Relaxed structures: InGa4As3Sb2

In InGa4As3Sb2, every As atom was replaced by N or P. Each began in the structure of InGa4As3Sb2, and the atoms and the lattice relaxed within its symmetry.

InGa4As3Sb2 (R3m), relaxed in OFR2 (VASP):
{"group": "R3m", "cell": {"a": 4.185, "c": 51.315}, "sites": [["As", "3a", 0, 0, 0.25], ["As", "3a", 0, 0, 0.4514], ["As", "3a", 0, 0, 0.8468], ["Ga", "3a", 0, 0, 0.001], ["Ga", "3a", 0, 0, 0.4038], ["Ga", "3a", 0, 0, 0.5979], ["Ga", "3a", 0, 0, 0.7991], ["In", "3a", 0, 0, 0.1986], ["Sb", "3a", 0, 0, 0.0521], ["Sb", "3a", 0, 0, 0.6493]]}

InGa4As3Sb2 (R3m), relaxed in HISS (our DFT code):
{"group": "R3m", "cell": {"a": 4.181, "c": 51.257}, "sites": [["As", "3a", 0, 0, 0.2498], ["As", "3a", 0, 0, 0.4514], ["As", "3a", 0, 0, 0.847], ["Ga", "3a", 0, 0, 0.0009], ["Ga", "3a", 0, 0, 0.4037], ["Ga", "3a", 0, 0, 0.5978], ["Ga", "3a", 0, 0, 0.7993], ["In", "3a", 0, 0, 0.1985], ["Sb", "3a", 0, 0, 0.0521], ["Sb", "3a", 0, 0, 0.6493]]}

InGa4As3Sb2 (R3m), relaxed in HSE06 (our DFT code):
{"group": "R3m", "cell": {"a": 4.212, "c": 51.629}, "sites": [["As", "3a", 0, 0, 0.153], ["As", "3a", 0, 0, 0.5486], ["As", "3a", 0, 0, 0.7502], ["Ga", "3a", 0, 0, 0.2007], ["Ga", "3a", 0, 0, 0.4022], ["Ga", "3a", 0, 0, 0.5962], ["Ga", "3a", 0, 0, 0.9991], ["In", "3a", 0, 0, 0.8015], ["Sb", "3a", 0, 0, 0.3507], ["Sb", "3a", 0, 0, 0.9479]]}

InGa4N3Sb2 (R3m), unstable to distortion according to a learned potential, relaxed in PBEsol (our DFT code):
{"group": "R3m", "cell": {"a": 3.267, "c": 56.372}, "sites": [["Ga", "3a", 0, 0, 0.0046], ["Ga", "3a", 0, 0, 0.4322], ["Ga", "3a", 0, 0, 0.5779], ["Ga", "3a", 0, 0, 0.8116], ["In", "3a", 0, 0, 0.1948], ["N", "3a", 0, 0, 0.2334], ["N", "3a", 0, 0, 0.4672], ["N", "3a", 0, 0, 0.8456], ["Sb", "3a", 0, 0, 0.0566], ["Sb", "3a", 0, 0, 0.6263]]}

InGa4N3Sb2 (R3m), unstable to distortion according to a learned potential, relaxed in HSE06 (our DFT code):
{"group": "R3m", "cell": {"a": 3.276, "c": 56.761}, "sites": [["Ga", "3a", 0, 0, 0.188], ["Ga", "3a", 0, 0, 0.4227], ["Ga", "3a", 0, 0, 0.567], ["Ga", "3a", 0, 0, 0.9955], ["In", "3a", 0, 0, 0.8055], ["N", "3a", 0, 0, 0.1542], ["N", "3a", 0, 0, 0.5323], ["N", "3a", 0, 0, 0.7673], ["Sb", "3a", 0, 0, 0.3747], ["Sb", "3a", 0, 0, 0.9428]]}

InGa4P3Sb2 (R3m), relaxed in PBEsol (our DFT code):
{"group": "R3m", "cell": {"a": 4.101, "c": 50.352}, "sites": [["Ga", "3a", 0, 0, 0.0011], ["Ga", "3a", 0, 0, 0.4064], ["Ga", "3a", 0, 0, 0.5953], ["Ga", "3a", 0, 0, 0.8001], ["In", "3a", 0, 0, 0.1977], ["P", "3a", 0, 0, 0.2484], ["P", "3a", 0, 0, 0.4531], ["P", "3a", 0, 0, 0.8469], ["Sb", "3a", 0, 0, 0.0531], ["Sb", "3a", 0, 0, 0.6479]]}

InGa4P3Sb2 (R3m), relaxed in OFR2 (VASP):
{"group": "R3m", "cell": {"a": 4.092, "c": 50.228}, "sites": [["Ga", "3a", 0, 0, 0.2], ["Ga", "3a", 0, 0, 0.4043], ["Ga", "3a", 0, 0, 0.5939], ["Ga", "3a", 0, 0, 0.9989], ["In", "3a", 0, 0, 0.8022], ["P", "3a", 0, 0, 0.1532], ["P", "3a", 0, 0, 0.5472], ["P", "3a", 0, 0, 0.7514], ["Sb", "3a", 0, 0, 0.3519], ["Sb", "3a", 0, 0, 0.947]]}

InGa4P3Sb2 (R3m), relaxed in HISS (our DFT code):
{"group": "R3m", "cell": {"a": 4.09, "c": 50.222}, "sites": [["Ga", "3a", 0, 0, 0.1999], ["Ga", "3a", 0, 0, 0.4043], ["Ga", "3a", 0, 0, 0.5939], ["Ga", "3a", 0, 0, 0.9989], ["In", "3a", 0, 0, 0.8023], ["P", "3a", 0, 0, 0.1531], ["P", "3a", 0, 0, 0.5472], ["P", "3a", 0, 0, 0.7516], ["Sb", "3a", 0, 0, 0.3519], ["Sb", "3a", 0, 0, 0.9469]]}

InGa4P3Sb2 (R3m), relaxed in HSE06 (our DFT code):
{"group": "R3m", "cell": {"a": 4.119, "c": 50.562}, "sites": [["Ga", "3a", 0, 0, 0.1999], ["Ga", "3a", 0, 0, 0.4044], ["Ga", "3a", 0, 0, 0.5939], ["Ga", "3a", 0, 0, 0.999], ["In", "3a", 0, 0, 0.8023], ["P", "3a", 0, 0, 0.1531], ["P", "3a", 0, 0, 0.5471], ["P", "3a", 0, 0, 0.7516], ["Sb", "3a", 0, 0, 0.3519], ["Sb", "3a", 0, 0, 0.9469]]}

InGa4P3Sb2 (R3m), held on the lattice of InGa4As3Sb2, relaxed in r2SCAN (our DFT code):
{"group": "R3m", "cell": {"a": 4.206, "c": 51.565}, "sites": [["Ga", "3a", 0, 0, 0.1998], ["Ga", "3a", 0, 0, 0.4043], ["Ga", "3a", 0, 0, 0.5938], ["Ga", "3a", 0, 0, 0.9989], ["In", "3a", 0, 0, 0.8025], ["P", "3a", 0, 0, 0.1532], ["P", "3a", 0, 0, 0.5474], ["P", "3a", 0, 0, 0.7518], ["Sb", "3a", 0, 0, 0.3516], ["Sb", "3a", 0, 0, 0.9467]]}

InGa4P3Sb2 (R3m), held on the lattice of InGa4As3Sb2, relaxed in PBEsol (our DFT code):
{"group": "R3m", "cell": {"a": 4.195, "c": 51.418}, "sites": [["Ga", "3a", 0, 0, 0.0011], ["Ga", "3a", 0, 0, 0.4064], ["Ga", "3a", 0, 0, 0.5954], ["Ga", "3a", 0, 0, 0.8002], ["In", "3a", 0, 0, 0.1975], ["P", "3a", 0, 0, 0.2482], ["P", "3a", 0, 0, 0.4529], ["P", "3a", 0, 0, 0.8469], ["Sb", "3a", 0, 0, 0.0533], ["Sb", "3a", 0, 0, 0.6482]]}

InGa4P3Sb2 (R3m), held on the lattice of InGa4As3Sb2, relaxed in HSE06 (our DFT code):
{"group": "R3m", "cell": {"a": 4.212, "c": 51.629}, "sites": [["Ga", "3a", 0, 0, 0.001], ["Ga", "3a", 0, 0, 0.4061], ["Ga", "3a", 0, 0, 0.5957], ["Ga", "3a", 0, 0, 0.8003], ["In", "3a", 0, 0, 0.1975], ["P", "3a", 0, 0, 0.2481], ["P", "3a", 0, 0, 0.4527], ["P", "3a", 0, 0, 0.8469], ["Sb", "3a", 0, 0, 0.0533], ["Sb", "3a", 0, 0, 0.6484]]}
